Computed properties of Hf3MoC4 (Pm-3m)

Hf3MoC4 was built from Hf3TaC4 (Pm-3m; itself made from HfC by substitution) by replacing Ta by Mo.

Method
Structure relaxed by PBEsol in the program VASP. Relaxed separately: the machine-learned potential MACE-MPA-0 and PBE (GPAW).

Computing times, on virtual CPUs of a shared server
Method | k-points | One run
PBEsol (VASP) | 8×8×8 | not given
PBE (GPAW) | 8×8×8 | 61 s on 2 CPUs
r2SCAN (VASP) | 8×8×8 | not given
MACE-MPA-0 | n/a | under 1 s on 1 CPU
One run is the wall time to compute the 8-atom cell from scratch, at fixed geometry with those k-points, plus any analysis of its bands, orbitals and charges, which differs between methods.

The density of states is a broadened average over interpolated bands, and can be 20% or more from the value at the Fermi level itself. The formation energy's elemental references include diamond-cubic C.

Structure
The crystal is cubic (Pm-3m). Its primitive cell in JSON:
{"lattice_angstrom": [[4.5287, 0.0, 0.0], [0.0, 4.5287, 0.0], [0.0, 0.0, 4.5287]], "species": ["C", "C", "C", "C", "Hf", "Hf", "Hf", "Mo"], "fractional": [[0.5, 0.5, 0.5], [0.0, 0.5, 0.0], [0.5, 0.0, 0.0], [0.0, 0.0, 0.5], [0.5, 0.0, 0.5], [0.0, 0.5, 0.5], [0.5, 0.5, 0.0], [0.0, 0.0, 0.0]]}

Properties
Property | Method and value
Formation energy (eV/atom) | PBEsol gives −0.735, MACE-MPA-0 gives −0.704, PBE gives −0.684
Volume per atom (Å³) | PBEsol gives 11.61, MACE-MPA-0 gives 11.96, PBE gives 11.99
Bulk modulus (GPa) | PBEsol gives 278, MACE-MPA-0 gives 312
Density of states at E_F (states/eV per atom) | PBEsol gives 0.35, PBE gives 0.36
Shear modulus (GPa) | PBEsol gives 197, MACE-MPA-0 gives 208
Debye temperature from elasticity (K) | PBEsol gives 585, MACE-MPA-0 gives 606
Highest phonon at Γ (cm⁻¹) | PBEsol gives 591, MACE-MPA-0 gives 599

It has no band gap in PBEsol, and the states at the Fermi level are mainly Mo d, Hf d and C p.

Stability
At 0 K, PBEsol finds no imaginary vibration at the zone centre.